Crystal record: TiTaW2N4 (P3m1)

The starting structure is that of WN (P6_3mc), with 1/4 of the W replaced by Ta and 1/4 of the W replaced by Ti in one ordered arrangement.

The geometry is from PBE (VASP, 520 eV cutoff) under symmetry constraints. Values from the machine-learned potential PET-OMAD-S follow a separate relaxation.

Computing times, on virtual CPUs of a shared server
Method | k-points | One run
PBE (VASP) | 13×13×3 | 3.3 min on 1 CPU
r2SCAN (VASP) | 13×13×3 | 9.6 min on 1 CPU
PET-OMAD-S | n/a | under 1 s on 1 CPU
One run is the wall time to compute the 8-atom cell from scratch, at fixed geometry with those k-points, plus any analysis of its bands, orbitals and charges, which differs between methods.

A machine-learned potential finds that this structure, once disturbed, distorts and gains at least 58 meV per atom. The density of states is a broadened average over interpolated bands, and can be 20% or more from the value at the Fermi level itself. The k-mesh alone can make changes of about 3% in the density of states, so its trend here is hardly resolved.

The crystal is trigonal (P3m1). Its primitive cell in POSCAR format:
TiTaW2N4
1.0
3.0776 0 0
-1.5388 2.6652 0
0 0 12.0182
N Ti Ta W
4 1 1 2
Direct
0.3333 0.6667 0.0144
0.6667 0.3333 0.2749
0.3333 0.6667 0.5009
0.6667 0.3333 0.7575
0.6667 0.3333 0.4356
0.3333 0.6667 0.1802
0.3333 0.6667 0.6661
0.6667 0.3333 0.9205

At 0 K, PET-OMAD-S finds it unstable, with imaginary vibration at the zone centre (down to 33i cm⁻¹).

Formation energy (eV/atom): PBE gives −0.554, PET-OMAD-S gives −0.696
Volume per atom (Å³): PBE gives 12.32, PET-OMAD-S gives 11.94
Density of states at E_F (states/eV per atom): PBE gives 0.50

It has no band gap in PBE.